Relaxed structures: Ti3VC2N2

In Ti3VC2N2, a fraction x of the Ti atoms was replaced by Zr. Every composition used one cell of 16 atoms with 6 of these sites, and the atoms and the lattice relaxed.

Ti3VC2N2 (C2/m), relaxed in PBE (VASP):
{"group": "C2/m", "cell": {"a": 5.201, "b": 3.003, "c": 9.962, "beta": 100.03}, "sites": [["C", "4i", 0.1265, 0, 0.3793], ["N", "4i", 0.1251, 0.5, 0.8755], ["Ti", "2a", 0, 0, 0], ["Ti", "4i", 0.2482, 0, 0.7448], ["V", "2d", 0, 0.5, 0.5]]}

Zr3VC2N2 (C2/m), relaxed in PBE (VASP):
{"group": "C2/m", "cell": {"a": 5.566, "b": 3.212, "c": 10.534, "beta": 100.13}, "sites": [["C", "4i", 0.1301, 0, 0.3907], ["N", "4i", 0.1242, 0.5, 0.8726], ["V", "2d", 0, 0.5, 0.5], ["Zr", "2a", 0, 0, 0], ["Zr", "4i", 0.2451, 0, 0.7348]]}
